Magnetic moments of Y10NiHg3 (P63/mmc)

The starting structure is that of Y10NiCd3 (P63/mmc), with Cd replaced by Hg.

Method
VASP relaxed the atoms and the lattice in PBE, with PBE PAW potentials (Ni_pv, Y_sv, Hg), a 520 eV cutoff, Gaussian smearing of 0.1 eV and 3×3×3 k-points along the computed cell's own vectors. The spins are collinear and spin–orbit coupling is left out, so no moment has an orbital part. An atom's moment is the part within a sphere round it, so the atoms' moments needn't add up to the cell's.

Computing times, on virtual CPUs of a shared Intel Xeon server
Method | k-points | Work | Runs | Total CPU time
PBE (VASP) | 3×3×3 | 1 cell of 28 atoms, relaxed | 3 | 4.9 h
A total includes any relaxation, mostly from another method's geometry, and further runs for band edges, spin states, other properties or references, whose cells and meshes can differ.

The PBE formation energy is against the pure elements, each relaxed by the same method, and has no fitted corrections. In a test on known compounds, such values lay typically 0.05 eV per atom from measured enthalpies, and over 0.18 in one case of ten. It doesn't show whether the crystal is stable against other compounds.

Structure
The crystal is hexagonal, P63/mmc (No. 194), with a = 9.693 Å, c = 9.553 Å. These and the sites are of the conventional cell, and the computed one has 28 atoms.

Element | Site | Position | Spin moment in PBE (μB)
Ni | 2c | 1/3, 2/3, 1/4 | 0.00
Y | 2a | 0, 0, 0 | 0.00
Y | 6h | 0.5437, 0.0874, 1/4 | 0.00
Y | 12k | 0.2097, 0.4195, 0.0639 | 0.00
Hg | 6h | 0.2411, 0.1206, 1/4 | 0.00

Results
Property | Method and value
Net spin moment of the 28-atom cell | PBE gives 0.00 μB
Formation energy | PBE gives −0.345 eV/atom
Volume | PBE gives 27.76 Å³ per atom

In PBE the state given has no atom with a moment of 0.1 μB or more, and no gap or one of under 0.1 eV. Its spins started with sizes of 1.5 μB on Ni. The crystal was first relaxed from a start with parallel spins, and one other pattern of signs was then tried at that geometry. That ended with much the same moments as the first. An order that wasn't tried may lie lower. The relaxation kept the symmetry of the atoms and their starting spins. Any distortions of under 0.02 Å were then averaged out.